Relaxed structures: Ta8Rh

Films of Ta8Rh were cut with (100) or (110) faces. Each has the bulk's composition, and bare surfaces. The in-plane lattice was held at the bulk's, and all atoms relaxed.

The (100) surface of Ta8Rh (I4/mmm), 9.7 Å film, relaxed in r2SCAN:
18
Lattice="9.7129 0 0 0 3.3274 0 0 0 21.0755" pbc="T T F"
Ta 0 0 6.627
Ta 3.437 0 6.663
Ta 6.276 0 6.663
Ta 1.691 1.664 8.021
Ta 8.022 1.664 8.021
Rh 4.856 1.664 8.239
Ta 0 0 9.588
Ta 3.245 0 9.739
Ta 6.467 0 9.739
Ta 1.611 1.664 11.336
Ta 8.102 1.664 11.336
Ta 4.856 1.664 11.487
Rh 0 0 12.836
Ta 3.165 0 13.055
Ta 6.548 0 13.055
Ta 1.42 1.664 14.413
Ta 4.856 1.664 14.449
Ta 8.293 1.664 14.413

The (100) surface of Ta8Rh (I4/mmm), 9.7 Å film, relaxed in PBEsol:
18
Lattice="9.6523 0 0 0 3.3048 0 0 0 21.0755" pbc="T T F"
Ta 0 0 6.634
Ta 3.41 0 6.674
Ta 6.242 0 6.674
Ta 1.679 1.652 8.039
Ta 7.974 1.652 8.039
Rh 4.826 1.652 8.261
Ta 0 0 9.599
Ta 3.226 0 9.742
Ta 6.427 0 9.742
Ta 1.601 1.652 11.334
Ta 8.052 1.652 11.334
Ta 4.826 1.652 11.477
Rh 0 0 12.814
Ta 3.148 0 13.037
Ta 6.505 0 13.037
Ta 1.416 1.652 14.402
Ta 4.826 1.652 14.441
Ta 8.236 1.652 14.402

The (110) surface of Ta8Rh (I4/mmm), 13.6 Å film, relaxed in r2SCAN:
18
Lattice="7.0667 -0.0001 0 -0.7833 3.2339 0 0 0 24.3506" pbc="T T F"
Ta 4.434 1.074 6.508
Ta 1.849 2.16 6.508
Ta 0 0 6.597
Ta 2.195 0.532 8.738
Rh -0.392 1.617 8.714
Ta 4.089 2.702 8.738
Ta 0 0 11.024
Ta 4.47 1.083 11.023
Ta 1.813 2.151 11.023
Ta 2.205 0.534 13.327
Ta -0.392 1.617 13.326
Ta 4.079 2.7 13.327
Rh 0 0 15.636
Ta 4.48 1.085 15.613
Ta 1.803 2.149 15.613
Ta 2.241 0.543 17.842
Ta -0.392 1.617 17.753
Ta 4.043 2.691 17.842

The (110) surface of Ta8Rh (I4/mmm), 13.6 Å film, relaxed in PBEsol:
18
Lattice="7.0224 0.0008 0 -0.778 3.2119 0 0 0 24.3506" pbc="T T F"
Ta 4.414 1.069 6.545
Ta 1.83 2.144 6.545
Ta 0 0 6.618
Rh -0.389 1.606 8.744
Ta 2.179 0.528 8.759
Ta 4.066 2.685 8.759
Ta 0 0 11.029
Ta 4.443 1.076 11.027
Ta 1.801 2.136 11.027
Ta 2.19 0.53 13.324
Ta -0.389 1.606 13.321
Ta 4.054 2.682 13.324
Rh 0 0 15.606
Ta 4.455 1.079 15.592
Ta 1.79 2.134 15.592
Ta -0.389 1.606 17.733
Ta 2.219 0.538 17.806
Ta 4.025 2.675 17.806
